Relaxed structures: ZrTiSi2

Biaxial strain was applied to ZrTiSi2 in the (001) plane. Positive strain is tensile. Indices refer to the conventional cell of the ordered crystal (P21/m). The atoms and the rest of the lattice relaxed, so that the only stress is the imposed one.

ZrTiSi2 (P21/m), -0.8% biaxial strain in the (001) plane, relaxed in PBE (VASP):
{"group": "P2_1/m", "cell": {"a": 5.14, "b": 3.694, "c": 6.859, "beta": 91.13}, "sites": [["Si", "2e", 0.1504, 0.25, 0.465], ["Si", "2e", 0.3627, 0.25, 0.9505], ["Ti", "2e", 0.3744, 0.75, 0.6771], ["Zr", "2e", 0.1292, 0.75, 0.1794]]}

ZrTiSi2 (P21/m), +0.8% biaxial strain in the (001) plane, relaxed in PBE (VASP):
{"group": "P2_1/m", "cell": {"a": 5.223, "b": 3.753, "c": 6.767, "beta": 91.2}, "sites": [["Si", "2e", 0.1491, 0.25, 0.4646], ["Si", "2e", 0.3639, 0.25, 0.9498], ["Ti", "2e", 0.3743, 0.75, 0.6753], ["Zr", "2e", 0.1298, 0.75, 0.1773]]}

ZrTiSi2 (P21/m), +1.6% biaxial strain in the (001) plane, relaxed in PBE (VASP):
{"group": "P2_1/m", "cell": {"a": 5.265, "b": 3.783, "c": 6.724, "beta": 91.24}, "sites": [["Si", "2e", 0.1487, 0.25, 0.4644], ["Si", "2e", 0.3644, 0.25, 0.9495], ["Ti", "2e", 0.3742, 0.75, 0.6745], ["Zr", "2e", 0.1301, 0.75, 0.1763]]}

ZrTiSi2 (P21/m), +1.6% biaxial strain in the (001) plane, other dimensions held, relaxed in PBE (VASP):
{"group": "P2_1/m", "cell": {"a": 5.265, "b": 3.783, "c": 6.812, "beta": 91.19}, "sites": [["Si", "2e", 0.1492, 0.25, 0.4644], ["Si", "2e", 0.3639, 0.25, 0.9499], ["Ti", "2e", 0.3739, 0.75, 0.6755], ["Zr", "2e", 0.1298, 0.75, 0.1773]]}
